Relaxed structures: Pb2PdCl6

Films of Pb2PdCl6 with (001) faces were cut to different thicknesses. Each has the bulk's composition, and bare surfaces. The in-plane lattice was held at the bulk's, and all atoms relaxed.

The (001) surface of Pb2PdCl6 (P21/c), 4.0 Å film, relaxed in HSE06:
9
Lattice="9.5241 0 0 0 6.6242 0 0 0 15.7144" pbc="T T F"
Cl 4.429 3.491 6.169
Cl 0.424 4.658 6.678
Cl 7.439 0.122 7.271
Pb 7.058 2.919 7.529
Pd 0.157 0 7.857
Pb 2.78 3.706 8.185
Cl 2.399 6.502 8.443
Cl 9.414 1.967 9.036
Cl 5.409 3.133 9.545

The (001) surface of Pb2PdCl6 (P21/c), 4.0 Å film, relaxed in PBEsol:
9
Lattice="8.9258 0 0 0 6.2578 0 0 0 15.7144" pbc="T T F"
Cl 4.121 2.937 6.152
Cl 0.473 4.405 6.552
Cl 6.87 0.101 7.225
Pb 6.642 2.963 7.444
Pd 0.147 0 7.857
Pb 2.578 3.294 8.27
Cl 2.35 6.157 8.489
Cl 8.747 1.853 9.162
Cl 5.099 3.321 9.562

The (001) surface of Pb2PdCl6 (P21/c), 4.0 Å film, relaxed in r2SCAN:
9
Lattice="9.0882 0 0 0 6.3484 0 0 0 15.7144" pbc="T T F"
Cl 4.153 3.027 6.165
Cl 0.489 4.454 6.569
Cl 6.994 0.059 7.255
Pb 6.75 2.951 7.42
Pd 0.15 0 7.857
Pb 2.637 3.398 8.294
Cl 2.394 6.289 8.459
Cl 8.899 1.894 9.145
Cl 5.235 3.322 9.549

The (001) surface of Pb2PdCl6 (P21/c), 8.1 Å film, relaxed in HSE06:
18
Lattice="9.5241 0 0 0 6.6242 0 0 0 19.7478" pbc="T T F"
Cl 5.39 3.946 6.389
Cl 9.103 4.684 6.699
Cl 7.638 0.916 7.335
Pb 2.891 3.204 7.328
Pd 0.181 0.007 7.783
Cl 2.346 5.809 8.146
Pb 7.122 3.472 8.418
Cl 0.753 1.9 8.961
Cl 4.287 2.559 9.427
Cl 5.629 5.871 10.321
Cl 9.164 5.212 10.787
Pb 2.794 0.16 11.329
Cl 7.57 2.497 11.602
Pd 0.211 3.319 11.964
Cl 2.278 4.228 12.412
Pb 7.025 6.517 12.42
Cl 0.814 1.372 13.049
Cl 4.526 0.634 13.359

The (001) surface of Pb2PdCl6 (P21/c), 8.1 Å film, relaxed in PBEsol:
18
Lattice="8.9258 0 0 0 6.2578 0 0 0 19.7478" pbc="T T F"
Cl 5.024 3.775 6.335
Cl 8.702 4.374 6.579
Pb 2.584 2.968 7.263
Cl 7.001 0.76 7.397
Pd 0.187 0.008 7.811
Cl 2.37 5.586 8.137
Pb 6.652 3.351 8.474
Cl 0.562 1.843 9.13
Cl 4.042 2.367 9.392
Cl 5.252 5.496 10.356
Cl 8.731 4.972 10.617
Pb 2.642 0.222 11.274
Cl 6.923 2.457 11.61
Pd 0.181 3.137 11.936
Cl 2.292 3.889 12.351
Pb 6.709 6.096 12.485
Cl 0.591 1.245 13.168
Cl 4.269 0.646 13.413

The (001) surface of Pb2PdCl6 (P21/c), 8.1 Å film, relaxed in r2SCAN:
18
Lattice="9.0882 0 0 0 6.3484 0 0 0 19.7478" pbc="T T F"
Cl 5.126 3.85 6.312
Cl 8.819 4.436 6.554
Pb 2.669 3.02 7.227
Cl 7.13 0.778 7.38
Pd 0.176 0.002 7.78
Cl 2.383 5.639 8.105
Pb 6.774 3.386 8.437
Cl 0.596 1.869 9.084
Cl 4.112 2.413 9.36
Cl 5.35 5.588 10.388
Cl 8.866 5.044 10.664
Pb 2.688 0.212 11.311
Cl 7.079 2.464 11.643
Pd 0.198 3.177 11.968
Cl 2.332 3.952 12.368
Pb 6.793 6.195 12.521
Cl 0.644 1.261 13.194
Cl 4.336 0.675 13.436

The (001) surface of Pb2PdCl6 (P21/c), 12.1 Å film, relaxed in HSE06:
27
Lattice="9.5241 0 0 0 6.6242 0 0 0 23.7812" pbc="T T F"
Cl 5.497 3.93 6.488
Cl 9.187 4.602 6.717
Pb 3.024 3.159 7.286
Cl 7.69 0.815 7.398
Pd 0.258 6.562 7.78
Cl 2.445 5.769 8.088
Pb 7.31 3.371 8.528
Cl 0.826 1.857 8.915
Cl 4.363 2.402 9.415
Cl 5.494 5.677 10.503
Cl 9.057 5.185 10.749
Pb 3.013 0.274 11.111
Cl 7.667 2.368 11.538
Pd 0.235 3.312 11.891
Cl 2.327 4.256 12.243
Pb 6.982 6.35 12.67
Cl 0.938 1.439 13.032
Cl 4.5 0.947 13.278
Cl 5.632 4.222 14.366
Cl 9.169 4.767 14.866
Pb 2.684 3.253 15.253
Cl 7.55 0.855 15.693
Pd 0.212 0.063 16.002
Cl 2.305 5.809 16.383
Pb 6.971 3.465 16.495
Cl 0.807 2.022 17.064
Cl 4.498 2.695 17.293

The (001) surface of Pb2PdCl6 (P21/c), 12.1 Å film, relaxed in PBEsol:
27
Lattice="8.9258 0 0 0 6.2578 0 0 0 23.7812" pbc="T T F"
Cl 5.056 3.789 6.367
Cl 8.696 4.364 6.589
Pb 2.617 2.96 7.2
Cl 6.998 0.745 7.468
Pd 0.2 0.005 7.801
Cl 2.394 5.587 8.059
Pb 6.692 3.355 8.545
Cl 0.606 1.854 9.093
Cl 4.055 2.304 9.344
Cl 5.199 5.401 10.461
Cl 8.709 5.003 10.641
Pb 2.692 0.251 11.088
Cl 6.992 2.404 11.544
Pd 0.22 3.129 11.891
Cl 2.374 3.854 12.237
Pb 6.675 6.007 12.693
Cl 0.658 1.255 13.14
Cl 4.167 0.857 13.32
Cl 5.312 3.953 14.437
Cl 8.761 4.404 14.688
Pb 2.675 2.902 15.236
Cl 6.972 0.671 15.722
Pd 0.241 6.253 15.98
Cl 2.369 5.513 16.313
Pb 6.75 3.298 16.581
Cl 0.671 1.894 17.193
Cl 4.31 2.469 17.415

The (001) surface of Pb2PdCl6 (P21/c), 12.1 Å film, relaxed in r2SCAN:
27
Lattice="9.0882 0 0 0 6.3484 0 0 0 23.7812" pbc="T T F"
Cl 5.16 3.848 6.317
Cl 8.82 4.416 6.537
Pb 2.71 3.001 7.146
Cl 7.133 0.752 7.42
Pd 0.193 6.337 7.746
Cl 2.411 5.626 8.016
Pb 6.824 3.376 8.48
Cl 0.639 1.869 9.024
Cl 4.131 2.339 9.296
Cl 5.289 5.485 10.456
Cl 8.84 5.07 10.645
Pb 2.766 0.24 11.097
Cl 7.138 2.42 11.551
Pd 0.224 3.174 11.891
Cl 2.399 3.929 12.23
Pb 6.771 6.108 12.685
Cl 0.697 1.279 13.136
Cl 4.248 0.864 13.325
Cl 5.406 4.009 14.485
Cl 8.898 4.479 14.758
Pb 2.713 2.973 15.301
Cl 7.126 0.722 15.765
Pd 0.256 0.012 16.035
Cl 2.404 5.597 16.361
Pb 6.827 3.347 16.636
Cl 0.717 1.932 17.245
Cl 4.377 2.5 17.464

The (001) surface of Pb2PdCl6 (P21/c), 16.1 Å film, relaxed in HSE06:
36
Lattice="9.5241 0 0 0 6.6242 0 0 0 27.8147" pbc="T T F"
Cl 5.531 4.017 6.552
Cl 9.207 4.648 6.777
Pb 3.07 3.204 7.302
Cl 7.727 0.865 7.474
Pd 0.293 6.606 7.831
Cl 2.48 5.805 8.12
Pb 7.34 3.427 8.612
Cl 0.885 1.899 8.956
Cl 4.417 2.413 9.422
Cl 5.53 5.684 10.603
Cl 9.058 5.209 10.803
Pb 3.09 0.299 11.079
Cl 7.699 2.376 11.586
Pd 0.266 3.324 11.903
Cl 2.368 4.264 12.203
Pb 7.075 6.368 12.817
Cl 0.992 1.435 13
Cl 4.54 1.087 13.293
Cl 5.533 4.399 14.522
Cl 9.081 4.747 14.815
Pb 2.997 3.056 14.997
Cl 7.705 0.952 15.612
Pd 0.283 0.011 15.912
Cl 2.374 5.688 16.229
Pb 6.983 3.611 16.735
Cl 1.015 1.897 17.012
Cl 4.543 2.372 17.212
Cl 5.656 5.726 18.392
Cl 9.188 5.212 18.858
Pb 2.733 0.114 19.203
Cl 7.593 2.493 19.695
Pd 0.255 3.294 19.984
Cl 2.346 4.177 20.341
Pb 7.003 6.516 20.513
Cl 0.866 1.336 21.037
Cl 4.542 0.705 21.262

The (001) surface of Pb2PdCl6 (P21/c), 16.1 Å film, relaxed in PBEsol:
36
Lattice="8.9258 0 0 0 6.2578 0 0 0 27.8147" pbc="T T F"
Cl 5.033 3.807 6.383
Cl 8.663 4.368 6.595
Pb 2.592 2.967 7.187
Cl 6.969 0.752 7.485
Pd 0.173 0.011 7.802
Cl 2.37 5.594 8.046
Pb 6.67 3.371 8.57
Cl 0.587 1.86 9.091
Cl 4.034 2.302 9.331
Cl 5.195 5.395 10.485
Cl 8.684 5.005 10.642
Pb 2.699 0.256 11.036
Cl 6.979 2.402 11.577
Pd 0.213 3.125 11.877
Cl 2.377 3.846 12.176
Pb 6.697 5.99 12.76
Cl 0.675 1.244 13.111
Cl 4.168 0.896 13.292
Cl 5.272 4.025 14.523
Cl 8.765 4.373 14.704
Pb 2.743 2.861 15.055
Cl 7.063 0.717 15.639
Pd 0.302 6.254 15.937
Cl 2.461 5.531 16.238
Pb 6.742 3.385 16.779
Cl 0.756 1.876 17.173
Cl 4.245 2.266 17.33
Cl 5.406 5.431 18.484
Cl 8.853 4.989 18.723
Pb 2.77 0.242 19.244
Cl 7.07 2.465 19.768
Pd 0.341 3.14 20.013
Cl 2.471 3.881 20.329
Pb 6.848 6.096 20.628
Cl 0.778 1.239 21.22
Cl 4.407 0.679 21.432

The (001) surface of Pb2PdCl6 (P21/c), 16.1 Å film, relaxed in r2SCAN:
36
Lattice="9.0882 0 0 0 6.3484 0 0 0 27.8147" pbc="T T F"
Cl 5.148 3.873 6.31
Cl 8.795 4.426 6.521
Pb 2.699 3.014 7.11
Cl 7.114 0.765 7.415
Pd 0.176 0 7.723
Cl 2.397 5.639 7.978
Pb 6.813 3.395 8.483
Cl 0.632 1.881 8.997
Cl 4.12 2.343 9.263
Cl 5.29 5.485 10.457
Cl 8.823 5.076 10.622
Pb 2.784 0.254 11.022
Cl 7.134 2.42 11.551
Pd 0.223 3.175 11.853
Cl 2.405 3.93 12.156
Pb 6.801 6.1 12.729
Cl 0.718 1.271 13.079
Cl 4.253 0.916 13.279
Cl 5.359 4.09 14.535
Cl 8.894 4.445 14.736
Pb 2.811 2.926 15.085
Cl 7.207 0.755 15.659
Pd 0.301 0 15.962
Cl 2.477 5.595 16.264
Pb 6.828 3.428 16.793
Cl 0.789 1.902 17.193
Cl 4.322 2.311 17.357
Cl 5.492 5.517 18.552
Cl 8.98 5.055 18.818
Pb 2.799 0.221 19.332
Cl 7.215 2.465 19.837
Pd 0.348 3.174 20.091
Cl 2.497 3.939 20.4
Pb 6.912 6.188 20.705
Cl 0.817 1.251 21.294
Cl 4.464 0.699 21.505
